Relaxed structures: Ba5Sr4Ca4

One point defect at a time was put into Ba5Sr4Ca4: Ca vacancy (site 1 of 2); Ba vacancy (site 1 of 3); Ba interstitial. The perfect cell has 26 atoms. Its lattice was held, and the atoms relaxed.

A neutral Ca vacancy (site 1 of 2) in Ba5Sr4Ca4 (P-1), 26-atom cell, relaxed in r2SCAN:
25
Lattice="0.0002 0.0001 9.91 -8.5265 -8.527 -2.4777 8.5246 -8.525 2.4776" pbc="T T T"
Ba -0.062 -16.943 0.092
Sr -2.7 -13.042 0.141
Ba -5.191 -9.546 0.102
Sr -4.075 -6.149 2.155
Ca -1.521 -9.557 2.274
Ba -0.709 -3.613 2.368
Ba 0.819 -13.417 2.548
Ca 1.742 -7.29 2.485
Sr 4.178 -10.891 2.638
Sr -2.464 -12.689 4.845
Ba -5.04 -9.236 4.902
Ba 4.96 -7.746 5.167
Ca -1.267 -6.754 5.181
Sr 2.308 -4.417 5.316
Ca 1.127 -9.931 5.363
Sr 4.484 -11.438 7.269
Ba 0.809 -13.655 7.364
Ba 8.504 -8.544 7.375
Ca -2.002 -9.929 7.625
Ba -1.017 -3.148 7.553
Sr -4.356 -6.004 7.659
Ca -0.631 -6.835 9.336
Ca 1.359 -10.27 9.626
Ba 4.876 -7.732 9.694
Sr 2.611 -4.12 9.752

A neutral Ca vacancy (site 1 of 2) in Ba5Sr4Ca4 (P-1), 26-atom cell, relaxed in PBEsol:
25
Lattice="-0.001 0.0005 9.5149 -8.3037 -8.3074 -2.3783 8.3091 -8.3124 2.3774" pbc="T T T"
Ba -5.043 -9.232 0.038
Ba -0.062 -16.523 0.088
Sr -2.599 -12.696 0.083
Sr -4.065 -5.952 2.186
Ca -1.57 -9.371 2.254
Ba -0.686 -3.461 2.296
Ba 0.787 -13.096 2.411
Ca 1.708 -7.122 2.384
Sr 4.15 -10.688 2.481
Ba -0.002 -16.611 4.691
Sr -2.401 -12.448 4.693
Ba -4.966 -9.031 4.733
Ba 4.821 -7.558 4.941
Ca -1.16 -6.565 4.983
Sr 2.341 -4.199 4.985
Ca 1.144 -9.795 5.071
Sr 4.391 -11.08 7.031
Ba 0.793 -13.302 7.101
Ba -0.901 -3.093 7.223
Ca -1.931 -9.649 7.25
Sr -4.266 -5.841 7.282
Ca -0.823 -6.621 9.119
Ca 1.305 -9.937 9.248
Ba 4.857 -7.583 9.369
Sr 2.523 -4.1 9.361

A neutral Ba vacancy (site 1 of 3) in Ba5Sr4Ca4 (P-1), 26-atom cell, relaxed in r2SCAN:
{"group": "P-1", "cell": {"a": 9.91, "b": 12.308, "c": 12.311, "alpha": 87.68, "beta": 78.39, "gamma": 78.39}, "sites": [["Ba", "1d", 0.5, 0, 0], ["Ba", "2i", 0.1392, 0.2393, 0.1525], ["Ba", "2i", 0.2163, 0.8483, 0.2397], ["Ba", "2i", 0.2626, 0.1503, 0.7567], ["Ba", "2i", 0.3364, 0.7569, 0.8515], ["Ca", "2i", 0.037, 0.331, 0.5333], ["Ca", "2i", 0.2058, 0.5365, 0.669], ["Ca", "2i", 0.3096, 0.4642, 0.3255], ["Ca", "2i", 0.4688, 0.6762, 0.4614], ["Sr", "2i", 0.0742, 0.5883, 0.1049], ["Sr", "2i", 0.1301, 0.898, 0.5885], ["Sr", "2i", 0.3797, 0.0954, 0.3916], ["Sr", "2i", 0.4232, 0.3924, 0.9063]]}

A neutral Ba vacancy (site 1 of 3) in Ba5Sr4Ca4 (P-1), 26-atom cell, relaxed in PBEsol:
{"group": "P-1", "cell": {"a": 9.515, "b": 11.984, "c": 11.991, "alpha": 87.77, "beta": 78.57, "gamma": 78.56}, "sites": [["Ba", "1d", 0.5, 0, 0], ["Ba", "2i", 0.1407, 0.1501, 0.2373], ["Ba", "2i", 0.2159, 0.2373, 0.851], ["Ba", "2i", 0.2608, 0.7613, 0.1483], ["Ba", "2i", 0.3337, 0.8537, 0.7617], ["Ca", "2i", 0.0366, 0.5372, 0.3293], ["Ca", "2i", 0.2046, 0.6715, 0.54], ["Ca", "2i", 0.3115, 0.324, 0.4601], ["Ca", "2i", 0.4695, 0.4575, 0.6781], ["Sr", "2i", 0.0758, 0.1031, 0.5898], ["Sr", "2i", 0.1293, 0.5903, 0.8991], ["Sr", "2i", 0.3804, 0.3906, 0.0941], ["Sr", "2i", 0.4246, 0.9071, 0.3909]]}
